Computed properties of KMoOsO6 (P-31c)

This crystal was derived from KCrOsO6 (P312) by replacing Cr by Mo, then rearranging the Mo and Os atoms into a pattern of space group P-31c.

Method
We optimised the atoms and lattice with plane-wave r2SCAN in VASP, keeping the symmetry. We then ran the hybrid HSE06 (VASP) on the result. For comparison we relaxed it with PBEsol (VASP).

Computing times, on virtual CPUs of a shared AMD EPYC server
Method | k-points | One run
r2SCAN (VASP) | 7×7×3 | 3.7 min on 16 CPUs
PBEsol (VASP) | 7×7×3 | 2.5 min on 12 CPUs
HSE06 (VASP) | 4×4×2 | 34 min on 16 CPUs
One run is the wall time to compute the 18-atom cell from scratch, at fixed geometry with those k-points, plus any analysis of its bands, orbitals and charges, which differs between methods.

In a related crystal, the spin moment per atom still moved on a denser k-mesh. Spin-orbit coupling is left out of the properties listed below, though the crystal holds Os. Bulk KMoOsO6 (P-31c order) was computed with parallel spins. At its relaxed geometry under PBEsol, one antiparallel start ends within 15 meV per magnetic atom, so the true order is left open. That test may not hold for r2SCAN, which finds much larger moments.

Properties
Method | Band gap (eV) | Formation energy (eV/atom) | Spin moment per atom (μB) | Volume per atom (Å³)
r2SCAN | 0.28 | −1.683 | 0.33 | 15.45
HSE06 | 1.31 | n/a | 0.33 | n/a
PBEsol | 0.00 | n/a | 0.15 | n/a

The r2SCAN gap is so narrow that the bands may be crossed or inverted.

Stability
At 0 K, the machine-learned potential CHGNet 0.3.0 finds it unstable, with imaginary vibration at the zone centre (down to 43i cm⁻¹).

Structure
data_KMoOsO6
_symmetry_space_group_name_H-M 'P-31c'
_symmetry_Int_Tables_number 163
_cell_length_a 5.241
_cell_length_b 5.241
_cell_length_c 11.691
_cell_angle_alpha 90
_cell_angle_beta 90
_cell_angle_gamma 120
loop_
_atom_site_label
_atom_site_fract_x
_atom_site_fract_y
_atom_site_fract_z
O1 0.0048 0.3894 0.3416
K1 0 0 0
Mo1 0.3333 0.6667 0.25
Os1 0.6667 0.3333 0.25